Relaxed structures: YSe

In YSe, one Se atom in 27 was replaced by S, As or Te. All runs used one cell of 54 atoms, in which the atoms and the lattice relaxed.

YSe (Fm-3m), relaxed in r2SCAN+D3(BJ)-ATM:
{"group": "Fm-3m", "cell": {"a": 5.736}, "sites": [["Se", "4b", 0, 0, 0.5], ["Y", "4a", 0, 0, 0]]}

YSe (Fm-3m), relaxed in HISS:
{"group": "Fm-3m", "cell": {"a": 5.734}, "sites": [["Se", "4b", 0, 0, 0.5], ["Y", "4a", 0, 0, 0]]}

S substituting for Se in YSe (Fm-3m), 1 in 27, relaxed in r2SCAN:
{"group": "Fm-3m", "cell": {"a": 17.257}, "sites": [["S", "4b", 0, 0, 0.5], ["Se", "24e", 0, 0, 0.169], ["Se", "32f", 0.1666, 0.1666, 0.1666], ["Se", "48i", 0, 0.1669, 0.3331], ["Y", "4a", 0, 0, 0], ["Y", "24e", 0, 0, 0.341], ["Y", "32f", 0.1669, 0.1669, 0.3331], ["Y", "48h", 0, 0.1659, 0.1659]]}

S substituting for Se in YSe (Fm-3m), 1 in 27, relaxed in PBEsol:
{"group": "Fm-3m", "cell": {"a": 17.045}, "sites": [["S", "4b", 0, 0, 0.5], ["Se", "24e", 0, 0, 0.169], ["Se", "32f", 0.1666, 0.1666, 0.1666], ["Se", "48i", 0, 0.1668, 0.3332], ["Y", "4a", 0, 0, 0], ["Y", "24e", 0, 0, 0.3402], ["Y", "32f", 0.1668, 0.1668, 0.3332], ["Y", "48h", 0, 0.1661, 0.1661]]}

S substituting for Se in YSe (Fm-3m), 1 in 27, relaxed in HSE06:
{"group": "Fm-3m", "cell": {"a": 17.19}, "sites": [["S", "4b", 0, 0, 0.5], ["Se", "24e", 0, 0, 0.1692], ["Se", "32f", 0.1667, 0.1667, 0.1667], ["Se", "48i", 0, 0.167, 0.333], ["Y", "4a", 0, 0, 0], ["Y", "24e", 0, 0, 0.3412], ["Y", "32f", 0.1666, 0.1666, 0.3334], ["Y", "48h", 0, 0.1657, 0.1657]]}

As substituting for Se in YSe (Fm-3m), 1 in 27, relaxed in r2SCAN:
{"group": "Fm-3m", "cell": {"a": 17.287}, "sites": [["As", "4b", 0, 0, 0.5], ["Se", "24e", 0, 0, 0.1678], ["Se", "32f", 0.1667, 0.1667, 0.1667], ["Se", "48i", 0, 0.1674, 0.3326], ["Y", "4a", 0, 0, 0], ["Y", "24e", 0, 0, 0.3371], ["Y", "32f", 0.1668, 0.1668, 0.3332], ["Y", "48h", 0, 0.1655, 0.1655]]}

As substituting for Se in YSe (Fm-3m), 1 in 27, relaxed in PBEsol:
{"group": "Fm-3m", "cell": {"a": 17.077}, "sites": [["As", "4b", 0, 0, 0.5], ["Se", "24e", 0, 0, 0.1674], ["Se", "32f", "1/6", "1/6", "1/6"], ["Se", "48i", 0, 0.1671, 0.3329], ["Y", "4a", 0, 0, 0], ["Y", "24e", 0, 0, 0.3359], ["Y", "32f", 0.1667, 0.1667, 0.3333], ["Y", "48h", 0, 0.166, 0.834]]}

As substituting for Se in YSe (Fm-3m), 1 in 27, relaxed in HSE06:
{"group": "Fm-3m", "cell": {"a": 17.223}, "sites": [["As", "4b", 0, 0, 0.5], ["Se", "24e", 0, 0, 0.168], ["Se", "32f", 0.1669, 0.1669, 0.1669], ["Se", "48i", 0, 0.1675, 0.3325], ["Y", "4a", 0, 0, 0], ["Y", "24e", 0, 0, 0.3369], ["Y", "32f", 0.1663, 0.1663, 0.3337], ["Y", "48h", 0, 0.1652, 0.1652]]}

Te substituting for Se in YSe (Fm-3m), 1 in 27, relaxed in r2SCAN:
{"group": "Fm-3m", "cell": {"a": 17.327}, "sites": [["Se", "24e", 0, 0, 0.1634], ["Se", "32f", 0.1664, 0.1664, 0.1664], ["Se", "48i", 0, 0.1664, 0.3336], ["Te", "4b", 0, 0, 0.5], ["Y", "4a", 0, 0, 0], ["Y", "24e", 0, 0, 0.325], ["Y", "32f", 0.1671, 0.1671, 0.3329], ["Y", "48h", 0, 0.1674, 0.1674]]}

Te substituting for Se in YSe (Fm-3m), 1 in 27, relaxed in PBEsol:
{"group": "Fm-3m", "cell": {"a": 17.116}, "sites": [["Se", "24e", 0, 0, 0.1634], ["Se", "32f", 0.1665, 0.1665, 0.1665], ["Se", "48i", 0, 0.1664, 0.3336], ["Te", "4b", 0, 0, 0.5], ["Y", "4a", 0, 0, 0], ["Y", "24e", 0, 0, 0.3252], ["Y", "32f", 0.1669, 0.1669, 0.3331], ["Y", "48h", 0, 0.1673, 0.1673]]}

Te substituting for Se in YSe (Fm-3m), 1 in 27, relaxed in r2SCAN+D3(BJ)-ATM:
{"group": "Fm-3m", "cell": {"a": 17.257}, "sites": [["Se", "24e", 0, 0, 0.1635], ["Se", "32f", 0.1665, 0.1665, 0.1665], ["Se", "48i", 0, 0.1665, 0.3335], ["Te", "4b", 0, 0, 0.5], ["Y", "4a", 0, 0, 0], ["Y", "24e", 0, 0, 0.3252], ["Y", "32f", 0.167, 0.167, 0.333], ["Y", "48h", 0, 0.1673, 0.1673]]}

Te substituting for Se in YSe (Fm-3m), 1 in 27, relaxed in HISS:
{"group": "Fm-3m", "cell": {"a": 17.25}, "sites": [["Se", "24e", 0, 0, 0.1633], ["Se", "32f", 0.1661, 0.1661, 0.1661], ["Se", "48i", 0, 0.1662, 0.3338], ["Te", "4b", 0, 0, 0.5], ["Y", "4a", 0, 0, 0], ["Y", "24e", 0, 0, 0.3248], ["Y", "32f", 0.1676, 0.1676, 0.3324], ["Y", "48h", 0, 0.1678, 0.1678]]}

Te substituting for Se in YSe (Fm-3m), 1 in 27, relaxed in HSE06:
{"group": "Fm-3m", "cell": {"a": 17.262}, "sites": [["Se", "24e", 0, 0, 0.1632], ["Se", "32f", 0.1662, 0.1662, 0.1662], ["Se", "48i", 0, 0.1661, 0.3339], ["Te", "4b", 0, 0, 0.5], ["Y", "4a", 0, 0, 0], ["Y", "24e", 0, 0, 0.3247], ["Y", "32f", 0.1675, 0.1675, 0.3325], ["Y", "48h", 0, 0.1679, 0.1679]]}
